Relaxed structures: Y2Co2Ga

In Y2Co2Ga, a fraction x of the Ga atoms was replaced by In. Every composition used one cell of 10 atoms with 2 of these sites, and the atoms and the lattice relaxed.

Y2Co2Ga (C2/c), spin-polarized, relaxed in PBEsol:
{"group": "C2/c", "cell": {"a": 9.222, "b": 5.296, "c": 7.45, "beta": 104.14}, "sites": [["Co", "8f", 0.1433, 0.3526, 0.5057], ["Ga", "4e", 0, 0.369, 0.75], ["Y", "8f", 0.1457, 0.1505, 0.1455]]}

Y2Co2Ga (C2/c), spin-polarized, relaxed in r2SCAN+rVV10:
{"group": "C2/c", "cell": {"a": 9.236, "b": 5.352, "c": 7.571, "beta": 104.36}, "sites": [["Co", "8f", 0.1441, 0.3513, 0.0054], ["Ga", "4e", 0, 0.3669, 0.25], ["Y", "8f", 0.1463, 0.1511, 0.6455]]}

Y4Co4InGa (C2), spin-polarized, relaxed in PBEsol:
{"group": "C2", "cell": {"a": 9.384, "b": 5.334, "c": 7.606, "beta": 104.77}, "sites": [["Co", "4c", 0.1428, 0.343, 0.2634], ["Co", "4c", 0.1512, 0.6467, 0.7493], ["Ga", "2b", 0, 0.3695, 0.5], ["In", "2a", 0, 0.6467, 0], ["Y", "4c", 0.1454, 0.154, 0.89], ["Y", "4c", 0.1459, 0.8482, 0.401]]}

Y4Co4InGa (C2), spin-polarized, relaxed in r2SCAN+rVV10:
{"group": "C2", "cell": {"a": 9.441, "b": 5.399, "c": 7.697, "beta": 104.74}, "sites": [["Co", "4c", 0.1431, 0.3433, 0.2628], ["Co", "4c", 0.1518, 0.6477, 0.7476], ["Ga", "2b", 0, 0.3663, 0.5], ["In", "2a", 0, 0.6474, 0], ["Y", "4c", 0.1463, 0.1536, 0.8907], ["Y", "4c", 0.1467, 0.8486, 0.4008]]}

Y4Co4InGa (C2), spin-polarized, relaxed in HSE06 (doubtful):
{"group": "C2", "cell": {"a": 9.926, "b": 5.43, "c": 8.035, "beta": 105.03}, "sites": [["Co", "4c", 0.1324, 0.3432, 0.271], ["Co", "4c", 0.1538, 0.648, 0.7475], ["Ga", "2b", 0, 0.3385, 0.5], ["In", "2a", 0, 0.6623, 0], ["Y", "4c", 0.1489, 0.8468, 0.3969], ["Y", "4c", 0.1501, 0.1616, 0.8991]]}

Y2Co2In (C2/c), spin-polarized, relaxed in PBEsol:
{"group": "C2/c", "cell": {"a": 9.565, "b": 5.368, "c": 7.732, "beta": 105.28}, "sites": [["Co", "8f", 0.1504, 0.3443, 0.5065], ["In", "4e", 0, 0.3546, 0.75], ["Y", "8f", 0.1465, 0.1536, 0.1465]]}

Y2Co2In (C2/c), spin-polarized, relaxed in r2SCAN+rVV10:
{"group": "C2/c", "cell": {"a": 9.727, "b": 5.459, "c": 7.772, "beta": 104.71}, "sites": [["Co", "8f", 0.1512, 0.3444, 0.5014], ["In", "4e", 0, 0.3519, 0.75], ["Y", "8f", 0.1488, 0.1514, 0.1469]]}
